Relaxed structures: K3H2F

In K3H2F, every K atom was replaced by Na, Ag or Tl. Each began in the structure of K3H2F, and the atoms and the lattice relaxed within its symmetry.

K3H2F (I4/mmm), relaxed in vdW-DF (SIESTA):
{"group": "I4/mmm", "cell": {"a": 3.972, "c": 16.882}, "sites": [["F", "2b", 0, 0, 0.5], ["H", "4e", 0, 0, 0.165], ["K", "2a", 0, 0, 0], ["K", "4e", 0, 0, 0.3371]]}

Na3H2F (I4/mmm), relaxed in HSE06 (our DFT code):
{"group": "I4/mmm", "cell": {"a": 3.35, "c": 14.211}, "sites": [["F", "2b", 0, 0, 0.5], ["H", "4e", 0, 0, 0.166], ["Na", "2a", 0, 0, 0], ["Na", "4e", 0, 0, 0.3355]]}

Na3H2F (I4/mmm), relaxed in vdW-DF (SIESTA):
{"group": "I4/mmm", "cell": {"a": 3.417, "c": 14.484}, "sites": [["F", "2b", 0, 0, 0.5], ["H", "4e", 0, 0, 0.1662], ["Na", "2a", 0, 0, 0], ["Na", "4e", 0, 0, 0.3347]]}

Ag3H2F (I4/mmm), unstable to distortion according to a learned potential, relaxed in PBEsol (our DFT code):
{"group": "I4/mmm", "cell": {"a": 3.585, "c": 11.723}, "sites": [["Ag", "2a", 0, 0, 0], ["Ag", "4e", 0, 0, 0.3041], ["F", "2b", 0, 0, 0.5], ["H", "4e", 0, 0, 0.1547]]}

Ag3H2F (I4/mmm), unstable to distortion according to a learned potential, relaxed in HSE06 (our DFT code):
{"group": "I4/mmm", "cell": {"a": 3.762, "c": 11.68}, "sites": [["Ag", "2a", 0, 0, 0], ["Ag", "4e", 0, 0, 0.3051], ["F", "2b", 0, 0, 0.5], ["H", "4e", 0, 0, 0.1556]]}

Ag3H2F (I4/mmm), unstable to distortion according to a learned potential, relaxed in vdW-DF (SIESTA):
{"group": "I4/mmm", "cell": {"a": 3.803, "c": 11.939}, "sites": [["Ag", "2a", 0, 0, 0], ["Ag", "4e", 0, 0, 0.3029], ["F", "2b", 0, 0, 0.5], ["H", "4e", 0, 0, 0.1543]]}

Tl3H2F (I4/mmm), unstable to distortion according to a learned potential, relaxed in PBEsol (our DFT code):
{"group": "I4/mmm", "cell": {"a": 3.642, "c": 19.0}, "sites": [["F", "2b", 0, 0, 0.5], ["H", "4e", 0, 0, 0.2093], ["Tl", "2a", 0, 0, 0], ["Tl", "4e", 0, 0, 0.3266]]}

Tl3H2F (I4/mmm), unstable to distortion according to a learned potential, relaxed in HSE06 (our DFT code) (doubtful: it relaxed to a cell whose proportions differ from the given one's by over 8%):
{"group": "I4/mmm", "cell": {"a": 3.724, "c": 21.698}, "sites": [["F", "2b", 0, 0, 0.5], ["H", "4e", 0, 0, 0.2171], ["Tl", "2a", 0, 0, 0], ["Tl", "4e", 0, 0, 0.3176]]}

Tl3H2F (I4/mmm), unstable to distortion according to a learned potential, relaxed in vdW-DF (SIESTA):
{"group": "I4/mmm", "cell": {"a": 3.873, "c": 19.789}, "sites": [["F", "2b", 0, 0, 0.5], ["H", "4e", 0, 0, 0.2076], ["Tl", "2a", 0, 0, 0], ["Tl", "4e", 0, 0, 0.3261]]}

Tl3H2F (I4/mmm), held on the lattice of K3H2F, relaxed in r2SCAN (our DFT code):
{"group": "I4/mmm", "cell": {"a": 3.896, "c": 16.551}, "sites": [["F", "2b", 0, 0, 0.5], ["H", "4e", 0, 0, 0.1542], ["Tl", "2a", 0, 0, 0], ["Tl", "4e", 0, 0, 0.3347]]}

Tl3H2F (I4/mmm), held on the lattice of K3H2F, relaxed in PBEsol (our DFT code):
{"group": "I4/mmm", "cell": {"a": 3.873, "c": 16.437}, "sites": [["F", "2b", 0, 0, 0.5], ["H", "4e", 0, 0, 0.1535], ["Tl", "2a", 0, 0, 0], ["Tl", "4e", 0, 0, 0.3337]]}

Tl3H2F (I4/mmm), held on the lattice of K3H2F, relaxed in HSE06 (our DFT code):
{"group": "I4/mmm", "cell": {"a": 3.921, "c": 16.648}, "sites": [["F", "2b", 0, 0, 0.5], ["H", "4e", 0, 0, 0.155], ["Tl", "2a", 0, 0, 0], ["Tl", "4e", 0, 0, 0.3342]]}

Tl3H2F (I4/mmm), held on the lattice of K3H2F, relaxed in vdW-DF (SIESTA):
{"group": "I4/mmm", "cell": {"a": 3.972, "c": 16.882}, "sites": [["F", "2b", 0, 0, 0.5], ["H", "4e", 0, 0, 0.1589], ["Tl", "2a", 0, 0, 0], ["Tl", "4e", 0, 0, 0.3336]]}
